Computed properties of LiFeZr2O6 (Pmmm)

This crystal was derived from LiBiZr2O6 (Pmm2; itself made from PbTiO3 by substitution) by replacing Bi by Fe.

How was it computed?
Our DFT code relaxed the cell in r2SCAN, with our DFT code's soft PAW datasets, plane waves to 500 eV, Gaussian smearing of 0.1 eV. A copy was also relaxed with the machine-learned potential PET-OMat-S.

Computing times, on virtual CPUs of a shared Intel Xeon (Granite Rapids) server
Method | k-points | One run
r2SCAN (our DFT code) | 8×4×8 | 1.8 min on 6 CPUs
r2SCAN (VASP) | 8×4×8 | not given
PET-OMat-S | n/a | under 1 s on 1 CPU
One run is the wall time to compute the 10-atom cell from scratch, at fixed geometry with those k-points, plus any analysis of its bands, orbitals and charges, which differs between methods.

An atom moved by 1.4 Å as the cell relaxed, so its bonds may not be those that it was built with. A machine-learned potential finds that this structure, once disturbed, distorts and gains at least 141 meV per atom. r2SCAN often misses the gap of magnetic compounds like this one. The density of states is a broadened average over interpolated bands, and can be 20% or more from the value at the Fermi level itself. Bulk LiFeZr2O6 was computed with parallel spins. At its relaxed geometry under PBEsol, the lower of two antiparallel starts ends within 15 meV per magnetic atom, so the true order is left open.

What does the calculation predict?
Property | r2SCAN | PET-OMat-S
Formation energy (eV/atom) | −2.653 | n/a
Spin moment per atom (μB) | 0.37 | n/a
Volume per atom (Å³) | 14.15 | 14.43
Density of states at E_F (states/eV per atom) | 0.20 | n/a

It has no band gap in r2SCAN, and the states at the Fermi level are mainly Fe d and O p. With 11×6×10 k-points in place of 8×4×8, r2SCAN gives a density of states at E_F of 0.24 states/eV per atom.

What is known of its stability?
At 0 K, PET-OMat-S finds it unstable, with imaginary vibration at the zone centre (down to 300i cm⁻¹).

Where are the atoms?
data_LiFeZr2O6
_symmetry_space_group_name_H-M 'Pmmm'
_symmetry_Int_Tables_number 47
_cell_length_a 3.813
_cell_length_b 4.052
_cell_length_c 9.159
_cell_angle_alpha 90
_cell_angle_beta 90
_cell_angle_gamma 90
loop_
_atom_site_label
_atom_site_fract_x
_atom_site_fract_y
_atom_site_fract_z
Li1 0 0.5 0.5
O1 0.5 0 0
O2 0 0 0.1986
O3 0.5 0.5 0.305
O4 0.5 0 0.5
Zr1 0.5 0 0.2809
Fe1 0 0 0